Relaxed structures: In3As2Sb

In In3As2Sb, every As atom was replaced by N or P. Each began in the structure of In3As2Sb, and the atoms and the lattice relaxed within its symmetry.

In3As2Sb (Imm2), relaxed in optB88-vdW (VASP):
{"group": "Imm2", "cell": {"a": 4.484, "b": 13.428, "c": 6.307}, "sites": [["As", "4d", 0, 0.3319, 0.0009], ["In", "2b", 0, 0.5, 0.7712], ["In", "4d", 0, 0.1746, 0.7395], ["Sb", "2a", 0, 0, 0.998]]}

In3As2Sb (Imm2), relaxed in BLYP (SIESTA):
{"group": "Imm2", "cell": {"a": 4.594, "b": 13.757, "c": 6.469}, "sites": [["As", "4d", 0, 0.3319, 0.9996], ["In", "2b", 0, 0.5, 0.2295], ["In", "4d", 0, 0.1744, 0.2601], ["Sb", "2a", 0, 0, 0.0013]]}

In3N2Sb (Imm2), relaxed in r2SCAN (VASP):
{"group": "Imm2", "cell": {"a": 3.736, "b": 11.739, "c": 5.6}, "sites": [["In", "2b", 0, 0.5, 0.1377], ["In", "4d", 0, 0.2, 0.2957], ["N", "4d", 0, 0.3239, 0.004], ["Sb", "2a", 0, 0, 0.0129]]}

In3N2Sb (Imm2), relaxed in PBEsol (GPAW):
{"group": "Imm2", "cell": {"a": 3.694, "b": 11.67, "c": 5.576}, "sites": [["In", "2b", 0, 0.5, 0.1354], ["In", "4d", 0, 0.2005, 0.2959], ["N", "4d", 0, 0.3238, 0.0042], ["Sb", "2a", 0, 0, 0.0145]]}

In3P2Sb (Imm2), relaxed in optB88-vdW (VASP):
{"group": "Imm2", "cell": {"a": 4.359, "b": 13.09, "c": 6.171}, "sites": [["In", "2b", 0, 0.5, 0.783], ["In", "4d", 0, 0.1786, 0.7342], ["P", "4d", 0, 0.3308, 0.0009], ["Sb", "2a", 0, 0, 0.9967]]}

In3P2Sb (Imm2), relaxed in BLYP (SIESTA):
{"group": "Imm2", "cell": {"a": 4.47, "b": 13.417, "c": 6.329}, "sites": [["In", "2b", 0, 0.5, 0.7811], ["In", "4d", 0, 0.178, 0.7352], ["P", "4d", 0, 0.331, 0.0004], ["Sb", "2a", 0, 0, 0.9978]]}

In3P2Sb (Imm2), held on the lattice of In3As2Sb, relaxed in r2SCAN (VASP):
{"group": "Imm2", "cell": {"a": 4.432, "b": 13.285, "c": 6.246}, "sites": [["In", "2b", 0, 0.5, 0.7825], ["In", "4d", 0, 0.1783, 0.7345], ["P", "4d", 0, 0.3309, 0.0002], ["Sb", "2a", 0, 0, 0.9981]]}
